Relaxed structures: WMoO6

In a sheet of WMoO6, every W atom was replaced by Cr, Te or Re. Each began in the structure of WMoO6, and the atoms and the in-plane lattice relaxed within its symmetry.

A sheet of TeMoO6, held on the lattice of WMoO6, relaxed in PBE (VASP):
8
Lattice="3.7494 0 0 0 3.7845 0 0 0 19.355" pbc="T T F"
O 0 0 6.384
Mo 0 0 8.061
O 0 1.892 8.333
O 1.875 0 8.568
O 0 0 10.634
O 1.875 1.892 10.808
Te 1.875 0 11.387
O 1.875 0 13.174
